Relaxed structures: FeCoNi2

In FeCoNi2, every Co atom was replaced by Ir or Pt. Each began in the structure of FeCoNi2, and the atoms and the lattice relaxed within its symmetry.

FeCoNi2 (P-3m1), spin-polarized, relaxed in AM05 (Quantum ESPRESSO):
{"group": "P-3m1", "cell": {"a": 2.454, "c": 8.044}, "sites": [["Co", "1b", 0, 0, 0.5], ["Fe", "1a", 0, 0, 0], ["Ni", "2d", "1/3", "2/3", 0.2516]]}

FePtNi2 (P-3m1), spin-polarized, relaxed in AM05 (Quantum ESPRESSO):
{"group": "P-3m1", "cell": {"a": 2.604, "c": 8.182}, "sites": [["Fe", "1a", 0, 0, 0], ["Ni", "2d", "1/3", "2/3", 0.2351], ["Pt", "1b", 0, 0, 0.5]]}

FePtNi2 (P-3m1), spin-polarized, relaxed in r2SCAN (VASP):
{"group": "P-3m1", "cell": {"a": 2.644, "c": 8.2}, "sites": [["Fe", "1a", 0, 0, 0], ["Ni", "2d", "1/3", "2/3", 0.2336], ["Pt", "1b", 0, 0, 0.5]]}

FeIrNi2 (P-3m1), held on the lattice of FeCoNi2, spin-polarized, relaxed in PBE (VASP):
{"group": "P-3m1", "cell": {"a": 2.498, "c": 8.196}, "sites": [["Fe", "1a", 0, 0, 0], ["Ir", "1b", 0, 0, 0.5], ["Ni", "2d", "1/3", "2/3", 0.2397]]}
